Relaxed structures: NbB3

The amount of Ta in NbB3 was varied, by putting it in place of one Nb atom in cells of 48 and 16 atoms. In each cell the atoms and the lattice relaxed.

Ta substituting for Nb in NbB3 (C2/c), 8.33% Ta, relaxed in r2SCAN:
48
Lattice="2.6733 -4.6168 0 -2.6729 -4.6165 -0.0002 0.9869 -0.0003 -16.8008" pbc="T T T"
B 1.566 -7.828 -15.964
B 2.49 -6.342 -15.967
B -0.184 -4.803 -15.967
B 1.566 -4.749 -15.964
B 2.489 -3.263 -15.965
B 1.567 -1.673 -15.963
Nb 0.743 -6.291 -14.26
Nb 3.417 -4.752 -14.256
Nb 0.743 -3.213 -14.256
B -0.153 -4.751 -12.601
B 1.633 -4.751 -12.602
B -1.04 -3.212 -12.602
B 2.52 -3.212 -12.601
B -0.153 -1.673 -12.601
B 1.633 -1.673 -12.602
Nb 0.737 -6.291 -10.945
Nb -1.936 -4.752 -10.946
Nb 0.737 -3.213 -10.946
B -0.085 -7.829 -9.239
B -1.008 -6.342 -9.236
B -0.085 -4.751 -9.239
B 1.665 -4.804 -9.236
B -1.008 -3.265 -9.236
B -0.085 -1.673 -9.239
B 1.072 -7.561 -7.558
B 1.996 -5.969 -7.561
B 1.073 -4.483 -7.558
B -0.677 -4.429 -7.562
B 1.995 -2.891 -7.561
B 1.072 -1.405 -7.559
Nb 2.924 -4.482 -5.853
Nb 0.25 -2.943 -5.853
Nb 0.25 -6.02 -5.849
B -0.645 -7.559 -4.196
B 1.14 -7.559 -4.195
B -1.531 -6.021 -4.197
B 2.025 -6.022 -4.195
B -0.645 -4.484 -4.193
B 1.139 -4.484 -4.195
Ta 0.242 -6.022 -2.545
Nb -2.43 -4.483 -2.547
Nb 0.247 -2.941 -2.546
B -0.579 -7.56 -0.847
B -1.501 -5.971 -0.844
B -0.578 -4.484 -0.845
B 1.171 -4.432 -0.842
B -1.502 -2.891 -0.843
B -0.58 -1.405 -0.845

Ta substituting for Nb in NbB3 (C2/c), 8.33% Ta, relaxed in PBEsol:
48
Lattice="2.6664 -4.6039 0.001 -2.6667 -4.604 0.0041 0.9949 0.0096 -16.6654" pbc="T T T"
B 1.574 -7.804 -15.824
B 2.493 -6.32 -15.83
B -0.174 -4.785 -15.83
B 1.574 -4.734 -15.825
B 2.493 -3.249 -15.831
B 1.575 -1.666 -15.826
Nb 0.747 -6.269 -14.138
Nb 3.414 -4.734 -14.138
Nb 0.747 -3.2 -14.137
B -0.144 -4.733 -12.496
B 1.637 -4.733 -12.498
B -1.029 -3.198 -12.497
B 2.523 -3.198 -12.498
B -0.144 -1.663 -12.498
B 1.638 -1.664 -12.5
Nb 0.746 -6.268 -10.856
Nb -1.921 -4.734 -10.856
Nb 0.746 -3.199 -10.858
B -0.077 -7.798 -9.166
B -0.997 -6.312 -9.165
B 1.669 -4.777 -9.167
B -0.077 -4.729 -9.167
B -0.997 -3.243 -9.166
B -0.077 -1.66 -9.169
B 1.071 -7.538 -7.489
B 1.992 -5.955 -7.492
B 1.072 -4.469 -7.491
B -0.675 -4.421 -7.492
B 1.992 -2.886 -7.494
B 1.071 -1.4 -7.493
Nb 0.249 -5.999 -5.798
Nb 2.915 -4.465 -5.804
Nb 0.249 -2.931 -5.803
B -0.642 -7.534 -4.158
B 1.138 -7.533 -4.159
B -1.527 -6 -4.16
B 2.022 -6 -4.16
B -0.642 -4.467 -4.158
B 1.138 -4.467 -4.161
Ta 0.245 -6 -2.522
Nb -2.421 -4.465 -2.524
Nb 0.25 -2.928 -2.526
B -0.58 -7.532 -0.839
B -1.498 -5.949 -0.834
B -0.58 -4.463 -0.84
B 1.169 -4.415 -0.835
B -1.498 -2.879 -0.835
B -0.581 -1.393 -0.841

Ta substituting for Nb in NbB3 (C2/c), 8.33% Ta, relaxed in HSE06:
48
Lattice="2.6653 -4.6019 -0.0015 -2.6652 -4.6018 0.0019 0.9955 0.0009 -16.6988" pbc="T T T"
B 1.568 -7.805 -15.863
B 2.491 -6.326 -15.867
B -0.175 -4.792 -15.865
B 1.568 -4.736 -15.863
B 2.49 -3.257 -15.866
B 1.569 -1.67 -15.862
Nb 0.748 -6.274 -14.171
Nb 3.414 -4.74 -14.17
Nb 0.748 -3.206 -14.167
B -0.145 -4.739 -12.523
B 1.637 -4.739 -12.526
B -1.028 -3.205 -12.523
B 2.521 -3.205 -12.525
B -0.145 -1.671 -12.524
B 1.637 -1.671 -12.526
Nb 0.744 -6.273 -10.879
Nb -1.921 -4.74 -10.878
Nb 0.744 -3.206 -10.88
B -0.076 -7.804 -9.185
B -0.997 -6.325 -9.182
B 1.668 -4.791 -9.184
B -0.076 -4.737 -9.186
B -0.997 -3.257 -9.182
B -0.076 -1.669 -9.185
B 1.072 -7.534 -7.512
B 1.993 -5.946 -7.515
B 1.072 -4.466 -7.511
B -0.672 -4.411 -7.514
B 1.993 -2.878 -7.515
B 1.071 -1.399 -7.513
Nb 0.252 -5.997 -5.814
Nb 2.917 -4.463 -5.821
Nb 0.252 -2.93 -5.819
B -0.64 -7.531 -4.172
B 1.14 -7.53 -4.172
B -1.524 -5.998 -4.173
B 2.023 -5.998 -4.173
B -0.64 -4.465 -4.17
B 1.14 -4.465 -4.172
Ta 0.245 -5.998 -2.529
Nb -2.42 -4.464 -2.529
Nb 0.251 -2.926 -2.531
B -0.573 -7.533 -0.84
B -1.494 -5.946 -0.836
B -0.573 -4.466 -0.838
B 1.172 -4.412 -0.835
B -1.494 -2.878 -0.834
B -0.573 -1.397 -0.838

Ta substituting for Nb in NbB3 (C2/c), 25% Ta, relaxed in r2SCAN:
16
Lattice="0.0006 -3.0784 0.0002 -2.6727 1.5397 -0.0001 0.9875 0.0008 -16.774" pbc="T T T"
B -0.178 -1.724 -15.945
B -1.101 -0.132 -15.942
Nb 0.743 -0.135 -14.237
B -0.151 -1.673 -12.582
B -1.039 -0.134 -12.583
Nb -1.935 1.405 -10.929
B -0.084 -1.673 -9.221
B -1.008 -0.186 -9.219
B -0.677 -1.351 -7.546
B -1.601 0.135 -7.543
Nb 0.25 -2.943 -5.834
B -0.645 -1.405 -4.179
B -1.533 0.135 -4.18
Ta -2.429 -1.403 -2.544
B -0.584 -1.405 -0.855
B -1.505 0.185 -0.852

Ta substituting for Nb in NbB3 (C2/c), 25% Ta, relaxed in PBEsol:
16
Lattice="0.0004 -3.0698 0.0003 -2.6661 1.5352 0.0019 0.9979 0.0015 -16.6512" pbc="T T T"
B -0.17 -1.72 -15.82
B -1.089 -0.135 -15.815
Nb 0.749 -0.137 -14.129
B -0.141 -1.671 -12.488
B -1.027 -0.136 -12.488
Nb -1.918 1.398 -10.849
B -0.075 -1.671 -9.16
B -0.994 -0.185 -9.157
B -0.673 -1.347 -7.488
B -1.593 0.137 -7.485
Nb 0.25 -2.931 -5.795
B -0.64 -1.398 -4.152
B -1.526 0.138 -4.153
Ta -2.418 -1.396 -2.524
B -0.58 -1.397 -0.847
B -1.497 0.185 -0.842

Ta substituting for Nb in NbB3 (C2/c), 25% Ta, relaxed in HSE06:
16
Lattice="0.0004 -3.0701 0.0002 -2.6665 1.5354 0.0017 0.9965 0.0013 -16.6729" pbc="T T T"
B -0.172 -1.724 -15.841
B -1.094 -0.134 -15.838
Nb 0.749 -0.138 -14.145
B -0.144 -1.671 -12.504
B -1.028 -0.136 -12.505
Nb -1.923 1.398 -10.864
B -0.074 -1.67 -9.169
B -0.996 -0.19 -9.166
B -0.673 -1.343 -7.502
B -1.596 0.137 -7.499
Nb 0.253 -2.931 -5.803
B -0.641 -1.398 -4.161
B -1.526 0.138 -4.161
Ta -2.42 -1.396 -2.529
B -0.577 -1.398 -0.842
B -1.497 0.188 -0.839
